Relaxed structures: Cd2SSe

In Cd2SSe, one S atom in 8 (site 1 of 2) was replaced by Sb, I or Bi. All runs used one cell of 32 atoms, in which the atoms and the lattice relaxed.

Cd2SSe (I212121), relaxed in r2SCAN+rVV10:
{"group": "I2_12_12_1", "cell": {"a": 5.977, "b": 5.978, "c": 23.864}, "sites": [["Cd", "4a", 0.2302, 0.5, 0.25], ["Cd", "4b", 0.25, 0.4923, 0.5], ["Cd", "8d", 0.244, 0.0138, 0.6251], ["S", "4c", 0, 0.25, 0.3136], ["S", "4c", 0, 0.25, 0.5614], ["Se", "4c", 0, 0.25, 0.0637], ["Se", "4c", 0, 0.25, 0.8113]]}

Sb substituting for S (site 1 of 2) in Cd2SSe (I212121), 1 in 8, spin-polarized, relaxed in r2SCAN:
32
Lattice="-6.0116 6.0252 0 5.9657 5.9794 0 3.0058 -3.0126 -12.2785" pbc="T T T"
Cd 4.498 2.862 -12.256
Cd 1.456 6.119 -12.256
Cd 1.542 0.042 -12.225
Cd -1.553 2.959 -12.225
S -0.006 1.501 -10.825
Se 2.977 4.49 -10.8
Se 3 -1.512 -10.678
S 5.983 1.478 -10.691
Cd 1.383 2.989 -9.303
Cd 4.571 5.991 -9.303
Cd 7.382 2.987 -9.164
Cd -1.428 5.994 -9.164
Se 2.933 1.499 -7.752
Se 3.022 7.482 -7.752
S -0.027 4.413 -7.728
S 5.981 4.568 -7.728
Cd 4.474 3.093 -6.303
Cd 1.48 5.888 -6.303
Cd 1.45 0.007 -6.129
Cd -1.462 2.994 -6.129
Sb -0.029 7.503 -4.663
S -0.006 1.501 -4.626
Se -3.012 4.513 -4.559
Se 2.977 4.49 -4.607
Cd 1.419 2.963 -3.085
Cd 4.536 6.018 -3.085
Cd -1.467 5.953 -2.876
Cd 1.41 9.053 -2.876
S 0.022 4.425 -1.49
Se -3.064 7.534 -1.47
Se 3.007 7.472 -1.47
S -0.079 10.581 -1.49

Sb substituting for S (site 1 of 2) in Cd2SSe (I212121), 1 in 8, spin-polarized, relaxed in PBEsol:
32
Lattice="-5.9353 5.9614 0 5.9221 5.9482 0 2.9677 -2.9807 -12.1646" pbc="T T T"
Cd 1.522 0.04 -12.117
Cd 4.459 2.848 -12.147
Cd -1.525 2.938 -12.117
Cd 1.46 6.078 -12.147
S -0.002 1.489 -10.724
Se 2.959 4.463 -10.695
Se 2.966 -1.492 -10.573
S 5.927 1.482 -10.59
Cd 1.381 2.962 -9.22
Cd 4.538 5.963 -9.22
Cd 7.313 2.982 -9.082
Cd -1.394 5.943 -9.082
Se 2.92 1.501 -7.669
S -0.023 4.364 -7.657
S 5.941 4.561 -7.657
Se 2.999 7.424 -7.669
Cd 4.454 3.097 -6.254
Cd 1.465 5.828 -6.254
Cd 1.445 0.013 -6.068
Cd -1.448 2.964 -6.068
S -0.002 1.489 -4.582
Se 2.959 4.463 -4.559
Sb -0.008 7.443 -4.609
Se -2.969 4.469 -4.512
Cd 1.415 2.934 -3.057
Cd 4.504 5.992 -3.057
Cd -1.424 5.886 -2.86
Cd 1.407 9.001 -2.86
S 0.039 4.378 -1.471
Se 2.983 7.426 -1.458
Se -3 7.461 -1.458
S -0.055 10.509 -1.471

Sb substituting for S (site 1 of 2) in Cd2SSe (I212121), 1 in 8, spin-polarized, relaxed in r2SCAN+rVV10:
32
Lattice="-5.9778 5.9912 0 5.9265 5.94 0 2.9889 -2.9956 -12.234" pbc="T T T"
Cd 1.538 0.039 -12.18
Cd 4.471 2.837 -12.21
Cd -1.551 2.944 -12.18
Cd 1.443 6.086 -12.21
S -0.006 1.491 -10.795
Se 2.957 4.461 -10.765
Se 2.982 -1.504 -10.633
S 5.946 1.466 -10.648
Cd 1.369 2.971 -9.274
Cd 4.545 5.951 -9.274
Cd 7.332 2.965 -9.123
Cd -1.419 5.958 -9.123
Se 2.909 1.489 -7.728
S -0.03 4.38 -7.698
S 5.943 4.543 -7.698
Se 3.004 7.434 -7.728
Cd 4.442 3.074 -6.284
Cd 1.472 5.849 -6.284
Cd 1.446 0.005 -6.101
Cd -1.459 2.978 -6.101
Sb -0.032 7.457 -4.652
S -0.006 1.491 -4.613
Se 2.957 4.461 -4.591
Se -2.995 4.487 -4.536
Cd 1.409 2.943 -3.078
Cd 4.504 5.98 -3.078
Cd -1.458 5.922 -2.861
Cd 1.394 8.992 -2.861
S 0.023 4.396 -1.488
Se 2.987 7.423 -1.464
Se -3.051 7.491 -1.464
S -0.087 10.518 -1.488

I substituting for S (site 1 of 2) in Cd2SSe (I212121), 1 in 8, relaxed in r2SCAN:
32
Lattice="-6.0738 6.0879 0 6.0694 6.0835 0 3.0369 -3.0439 -12.1449" pbc="T T T"
Cd 1.56 0.054 -12.096
Cd 4.543 2.928 -12.105
Cd -1.561 2.989 -12.096
Cd 1.525 6.198 -12.105
S -0.001 1.521 -10.688
Se 3.036 -1.523 -10.575
S 6.071 1.519 -10.599
Se 3.034 4.563 -10.644
Cd 1.408 3.032 -9.19
Cd 4.66 6.094 -9.19
Cd 7.481 3.052 -9.111
Cd -1.412 6.074 -9.111
Se 2.99 1.5 -7.665
Se 3.078 7.627 -7.665
S -0.019 4.502 -7.628
S 6.087 4.624 -7.628
Cd 4.384 3.278 -6.354
Cd 1.684 5.849 -6.354
Cd 1.444 0.025 -6.067
Cd -1.445 3.018 -6.067
S -0.001 1.521 -4.572
Se -3.037 4.565 -4.566
I -0.003 7.607 -4.58
Se 3.034 4.563 -4.502
Cd 1.418 2.993 -3.043
Cd 4.651 6.134 -3.043
Cd -1.652 5.888 -2.752
Cd 1.646 9.326 -2.752
S 0.032 4.51 -1.483
S -0.037 10.704 -1.483
Se -3.076 7.648 -1.446
Se 3.07 7.567 -1.446

I substituting for S (site 1 of 2) in Cd2SSe (I212121), 1 in 8, relaxed in PBEsol:
32
Lattice="-6.0171 6.0308 0 6.0132 6.027 0 3.0086 -3.0154 -12.035" pbc="T T T"
Cd 1.542 0.06 -11.988
Cd 4.498 2.899 -11.997
Cd -1.543 2.954 -11.988
Cd 1.515 6.143 -11.997
S 0 1.507 -10.584
Se 3.008 -1.508 -10.483
S 6.015 1.505 -10.507
Se 3.006 4.521 -10.548
Cd 1.395 3.007 -9.102
Cd 4.617 6.035 -9.102
Cd 7.407 3.026 -9.031
Cd -1.395 6.015 -9.031
Se 2.966 1.483 -7.598
S -0.019 4.461 -7.556
S 6.032 4.58 -7.556
Se 3.047 7.558 -7.598
Cd 4.348 3.242 -6.286
Cd 1.664 5.799 -6.286
Cd 1.431 0.026 -6.013
Cd -1.432 2.989 -6.013
S 0 1.507 -4.533
Se -3.009 4.523 -4.528
Se 3.006 4.521 -4.452
I -0.002 7.536 -4.541
Cd 1.401 2.961 -3.014
Cd 4.611 6.081 -3.014
Cd -1.629 5.842 -2.738
Cd 1.624 9.231 -2.738
S 0.031 4.468 -1.472
S -0.036 10.604 -1.472
Se 3.041 7.495 -1.43
Se -3.046 7.577 -1.43

I substituting for S (site 1 of 2) in Cd2SSe (I212121), 1 in 8, relaxed in r2SCAN+rVV10:
32
Lattice="-6.0423 6.0567 0 6.0374 6.0518 0 3.0212 -3.0284 -12.0759" pbc="T T T"
Cd 1.555 0.054 -12.03
Cd 4.517 2.91 -12.034
Cd -1.556 2.973 -12.03
Cd 1.519 6.169 -12.034
S -0.001 1.514 -10.633
Se 3.018 4.539 -10.583
Se 3.021 -1.515 -10.512
S 6.039 1.511 -10.537
Cd 1.397 3.017 -9.139
Cd 7.438 3.038 -9.056
Cd -1.402 6.041 -9.056
Cd 4.64 6.062 -9.139
Se 2.973 1.49 -7.625
S -0.019 4.478 -7.581
S 6.055 4.601 -7.581
Se 3.064 7.589 -7.625
Cd 4.357 3.26 -6.316
Cd 1.679 5.819 -6.316
Cd 1.438 0.024 -6.032
Cd -1.439 3.003 -6.032
I -0.003 7.568 -4.559
S -0.001 1.514 -4.548
Se -3.022 4.542 -4.543
Se 3.018 4.539 -4.468
Cd 1.409 2.974 -3.026
Cd 4.628 6.105 -3.026
Cd -1.643 5.863 -2.739
Cd 1.637 9.273 -2.739
S 0.033 4.487 -1.478
S -0.04 10.648 -1.478
Se 3.054 7.523 -1.435
Se -3.06 7.612 -1.435

Bi substituting for S (site 1 of 2) in Cd2SSe (I212121), 1 in 8, relaxed in r2SCAN:
32
Lattice="-5.9971 6.0276 0 5.9812 6.0116 0 2.9986 -3.0138 -12.2972" pbc="T T T"
Cd 4.506 2.882 -12.272
Cd 1.471 6.14 -12.272
Cd 1.546 0.022 -12.241
Cd -1.55 2.987 -12.241
S -0.002 1.505 -10.863
Se 2.989 4.511 -10.81
Se 2.997 -1.509 -10.672
S 5.987 1.497 -10.699
Cd 1.39 2.983 -9.338
Cd 4.588 6.038 -9.338
Cd 7.389 3.007 -9.175
Cd -1.412 6.014 -9.175
Se 2.939 1.52 -7.761
S -0.032 4.394 -7.759
S 6.009 4.628 -7.759
Se 3.038 7.502 -7.761
Cd 4.473 3.172 -6.365
Cd 1.504 5.85 -6.365
Cd 1.462 0.018 -6.132
Cd -1.466 2.992 -6.132
Bi -0.01 7.525 -4.669
S -0.002 1.505 -4.628
Se -3.001 4.519 -4.563
Se 2.989 4.511 -4.608
Cd 1.432 2.964 -3.09
Cd 4.545 6.058 -3.09
Cd -1.457 5.917 -2.851
Cd 1.437 9.132 -2.851
S 0.049 4.411 -1.468
Se -3.037 7.546 -1.467
Se 3.017 7.503 -1.467
S -0.069 10.638 -1.468

Bi substituting for S (site 1 of 2) in Cd2SSe (I212121), 1 in 8, relaxed in PBEsol:
32
Lattice="-5.9351 5.9648 0 5.9273 5.9569 0 2.9676 -2.9824 -12.2142" pbc="T T T"
Cd 1.531 0.024 -12.16
Cd 4.462 2.853 -12.188
Cd -1.533 2.956 -12.16
Cd 1.463 6.085 -12.188
S -0.001 1.49 -10.791
Se 2.963 4.469 -10.735
Se 2.967 -1.492 -10.597
S 5.93 1.486 -10.626
Cd 1.376 2.954 -9.277
Cd 4.549 5.984 -9.277
Cd 7.314 2.984 -9.115
Cd -1.389 5.953 -9.115
Se 2.912 1.503 -7.707
S -0.029 4.348 -7.703
S 5.955 4.59 -7.703
Se 3.014 7.434 -7.707
Cd 4.424 3.15 -6.336
Cd 1.501 5.787 -6.336
Cd 1.446 0.018 -6.088
Cd -1.448 2.963 -6.088
S -0.001 1.49 -4.598
Se 2.963 4.469 -4.573
Bi -0.005 7.451 -4.639
Se -2.969 4.473 -4.529
Cd 1.416 2.933 -3.069
Cd 4.509 6.005 -3.069
Cd -1.443 5.856 -2.825
Cd 1.433 9.046 -2.825
S 0.053 4.367 -1.46
Se 2.992 7.429 -1.455
Se -3.002 7.474 -1.455
S -0.062 10.535 -1.46

Bi substituting for S (site 1 of 2) in Cd2SSe (I212121), 1 in 8, relaxed in r2SCAN+rVV10:
32
Lattice="-5.9646 5.9952 0 5.9417 5.9723 0 2.9823 -2.9976 -12.2505" pbc="T T T"
Cd 1.541 0.017 -12.195
Cd 4.479 2.858 -12.224
Cd -1.547 2.975 -12.195
Cd 1.457 6.107 -12.224
S -0.003 1.496 -10.834
Se 2.968 4.482 -10.773
S 5.95 1.484 -10.654
Se 2.979 -1.502 -10.623
Cd 1.376 2.963 -9.31
Cd 4.56 6.001 -9.31
Cd 7.34 2.984 -9.13
Cd -1.404 5.98 -9.13
Se 2.918 1.512 -7.733
S -0.037 4.358 -7.728
S 5.973 4.606 -7.728
Se 3.018 7.452 -7.733
Cd 4.442 3.158 -6.345
Cd 1.494 5.806 -6.345
Cd 1.459 0.017 -6.103
Cd -1.464 2.975 -6.103
Bi -0.014 7.48 -4.663
S -0.003 1.496 -4.614
Se 2.968 4.482 -4.59
Se -2.985 4.494 -4.537
Cd 1.424 2.942 -3.081
Cd 4.512 6.022 -3.081
Cd -1.444 5.886 -2.835
Cd 1.416 9.073 -2.835
S 0.052 4.38 -1.465
Se -3.021 7.504 -1.462
Se 2.993 7.455 -1.462
S -0.081 10.579 -1.465
